NiGeC (F-43m)

This crystal was built from NiSiC (F-43m; itself made from NiSi2 by substitution) by replacing Si by Ge.

VASP relaxed the cell in PBEsol, with PBE PAW potentials (C, Ni, Ge_d), a 520 eV cutoff, Gaussian smearing of 0.1 eV. A copy was also relaxed with the machine-learned potential MACE-MPA-0, r2SCAN (our DFT code) and PBE (our DFT code).

Computing times, on virtual CPUs of a shared Intel Xeon (Granite Rapids) server
Method | k-points | One run
PBEsol (VASP) | 14×14×14 | not given
PBE (our DFT code) | 14×14×14 | 5.9 s on 1 CPU
r2SCAN (our DFT code) | 14×14×14 | 16 s on 1 CPU
MACE-MPA-0 | n/a | under 1 s on 1 CPU
One run is the wall time to compute the 3-atom cell from scratch, at fixed geometry with those k-points, plus any analysis of its bands, orbitals and charges, which differs between methods.

A machine-learned potential finds that this structure, once disturbed, distorts and gains at least 457 meV per atom. The density of states is a broadened average over interpolated bands, and can be 20% or more from the value at the Fermi level itself. PBEsol: This metal's phonons change too much with the k-mesh or smearing to give. The properties listed below are for a state with no moment on Ni. The formation energy's elemental references include diamond-cubic C. The Fermi velocity is from interpolated bands, which at times puts it 10 to 20% too low.

The crystal is cubic (F-43m). Its primitive cell in extended XYZ format, in Å:
3
Lattice="0 2.5875 2.5875 2.5875 0 2.5875 2.5875 2.5875 0" pbc="T T T"
C 1.294 1.294 1.294
Ge 3.881 3.881 3.881
Ni 0 0 0

Property | PBEsol | MACE-MPA-0 | r2SCAN | PBE
Formation energy (eV/atom) | 1.017 | 0.927 | 1.106 | 1.050
Volume per atom (Å³) | 11.55 | 11.61 | 11.67 | 12.05
Density of states at E_F (states/eV per atom) | 0.38 | n/a | 0.36 | 0.41
Mean Fermi velocity (10⁵ m/s) | 5.5 | n/a | 5.6 | 5.5

It has no band gap in PBEsol. Local-orbital BLYP in the program SIESTA disagrees on the volume per atom, giving 13.05 Å³.

At 0 K, PBEsol finds no imaginary vibration at the zone centre, though PBEsol in our DFT code finds it unstable against strain. In PBEsol it is unstable against its elements.